Relaxed structures: MgZrRhNi

One point defect at a time was put into MgZrRhNi: Zr-on-Mg antisite; Rh-on-Zr antisite. The perfect cell has 32 atoms. Its lattice was held, and the atoms relaxed.

MgZrRhNi (F-43m), relaxed in r2SCAN (our DFT code):
{"group": "F-43m", "cell": {"a": 6.305}, "sites": [["Mg", "4a", 0, 0, 0], ["Ni", "4d", 0.25, 0.25, 0.75], ["Rh", "4c", 0.25, 0.25, 0.25], ["Zr", "4b", 0, 0, 0.5]]}

MgZrRhNi (F-43m), relaxed in PBEsol (our DFT code):
{"group": "F-43m", "cell": {"a": 6.27}, "sites": [["Mg", "4a", 0, 0, 0], ["Ni", "4d", 0.25, 0.25, 0.75], ["Rh", "4c", 0.25, 0.25, 0.25], ["Zr", "4b", 0, 0, 0.5]]}

MgZrRhNi (F-43m), relaxed in AM05 (VASP):
{"group": "F-43m", "cell": {"a": 6.27}, "sites": [["Mg", "4a", 0, 0, 0], ["Ni", "4d", 0.25, 0.25, 0.75], ["Rh", "4c", 0.25, 0.25, 0.25], ["Zr", "4b", 0, 0, 0.5]]}

MgZrRhNi (F-43m), relaxed in MS0 (VASP):
{"group": "F-43m", "cell": {"a": 6.292}, "sites": [["Mg", "4a", 0, 0, 0], ["Ni", "4d", 0.25, 0.25, 0.75], ["Rh", "4c", 0.25, 0.25, 0.25], ["Zr", "4b", 0, 0, 0.5]]}

A neutral Zr-on-Mg antisite in MgZrRhNi (F-43m), 32-atom cell, relaxed in r2SCAN (our DFT code):
{"group": "F-43m", "cell": {"a": 12.611}, "sites": [["Mg", "4b", 0, 0, 0.5], ["Mg", "24g", 0.0002, 0.25, 0.25], ["Ni", "16e", 0.1238, 0.1238, 0.1238], ["Ni", "16e", 0.1268, 0.1268, 0.6268], ["Rh", "16e", 0.1224, 0.1224, 0.8776], ["Rh", "16e", 0.1256, 0.1256, 0.3744], ["Zr", "4a", 0, 0, 0], ["Zr", "4c", 0.25, 0.25, 0.25], ["Zr", "4d", 0.25, 0.25, 0.75], ["Zr", "24f", 0, 0, 0.2551]]}

A neutral Zr-on-Mg antisite in MgZrRhNi (F-43m), 32-atom cell, relaxed in PBEsol (our DFT code):
{"group": "F-43m", "cell": {"a": 12.54}, "sites": [["Mg", "4b", 0, 0, 0.5], ["Mg", "24g", 0.0001, 0.25, 0.25], ["Ni", "16e", 0.1237, 0.1237, 0.1237], ["Ni", "16e", 0.1267, 0.1267, 0.6267], ["Rh", "16e", 0.1222, 0.1222, 0.8778], ["Rh", "16e", 0.1256, 0.1256, 0.3744], ["Zr", "4a", 0, 0, 0], ["Zr", "4c", 0.25, 0.25, 0.25], ["Zr", "4d", 0.25, 0.25, 0.75], ["Zr", "24f", 0, 0, 0.255]]}

A neutral Zr-on-Mg antisite in MgZrRhNi (F-43m), 32-atom cell, relaxed in MS0 (VASP):
{"group": "F-43m", "cell": {"a": 12.585}, "sites": [["Mg", "4b", 0, 0, 0.5], ["Mg", "24g", 0.0002, 0.25, 0.25], ["Ni", "16e", 0.1235, 0.1235, 0.1235], ["Ni", "16e", 0.1268, 0.1268, 0.6268], ["Rh", "16e", 0.1226, 0.1226, 0.8774], ["Rh", "16e", 0.1256, 0.1256, 0.3744], ["Zr", "4a", 0, 0, 0], ["Zr", "4c", 0.25, 0.25, 0.25], ["Zr", "4d", 0.25, 0.25, 0.75], ["Zr", "24f", 0, 0, 0.2551]]}

A neutral Rh-on-Zr antisite in MgZrRhNi (F-43m), 32-atom cell, relaxed in r2SCAN (our DFT code):
{"group": "F-43m", "cell": {"a": 12.611}, "sites": [["Mg", "4a", 0, 0, 0], ["Mg", "4b", 0, 0, 0.5], ["Mg", "24g", 0.0066, 0.25, 0.75], ["Ni", "16e", 0.126, 0.126, 0.126], ["Ni", "16e", 0.1266, 0.1266, 0.6266], ["Rh", "4d", 0.25, 0.25, 0.75], ["Rh", "16e", 0.1262, 0.1262, 0.3738], ["Rh", "16e", 0.1266, 0.1266, 0.8734], ["Zr", "4c", 0.25, 0.25, 0.25], ["Zr", "24f", 0, 0, 0.2488]]}

A neutral Rh-on-Zr antisite in MgZrRhNi (F-43m), 32-atom cell, relaxed in PBEsol (our DFT code):
{"group": "F-43m", "cell": {"a": 12.54}, "sites": [["Mg", "4a", 0, 0, 0], ["Mg", "4b", 0, 0, 0.5], ["Mg", "24g", 0.0061, 0.25, 0.75], ["Ni", "16e", 0.1259, 0.1259, 0.1259], ["Ni", "16e", 0.1266, 0.1266, 0.6266], ["Rh", "4d", 0.25, 0.25, 0.75], ["Rh", "16e", 0.1262, 0.1262, 0.3738], ["Rh", "16e", 0.1266, 0.1266, 0.8734], ["Zr", "4c", 0.25, 0.25, 0.25], ["Zr", "24f", 0, 0, 0.2488]]}

A neutral Rh-on-Zr antisite in MgZrRhNi (F-43m), 32-atom cell, relaxed in AM05 (VASP):
{"group": "F-43m", "cell": {"a": 12.539}, "sites": [["Mg", "4a", 0, 0, 0], ["Mg", "4b", 0, 0, 0.5], ["Mg", "24g", 0.006, 0.25, 0.75], ["Ni", "16e", 0.1259, 0.1259, 0.1259], ["Ni", "16e", 0.1266, 0.1266, 0.6266], ["Rh", "4d", 0.25, 0.25, 0.75], ["Rh", "16e", 0.1262, 0.1262, 0.3738], ["Rh", "16e", 0.1268, 0.1268, 0.8732], ["Zr", "4c", 0.25, 0.25, 0.25], ["Zr", "24f", 0, 0, 0.2487]]}

A neutral Rh-on-Zr antisite in MgZrRhNi (F-43m), 32-atom cell, relaxed in MS0 (VASP):
{"group": "F-43m", "cell": {"a": 12.585}, "sites": [["Mg", "4a", 0, 0, 0], ["Mg", "4b", 0, 0, 0.5], ["Mg", "24g", 0.0068, 0.25, 0.75], ["Ni", "16e", 0.1264, 0.1264, 0.1264], ["Ni", "16e", 0.1268, 0.1268, 0.6268], ["Rh", "4d", 0.25, 0.25, 0.75], ["Rh", "16e", 0.1261, 0.1261, 0.3739], ["Rh", "16e", 0.1271, 0.1271, 0.8729], ["Zr", "4c", 0.25, 0.25, 0.25], ["Zr", "24f", 0, 0, 0.2487]]}
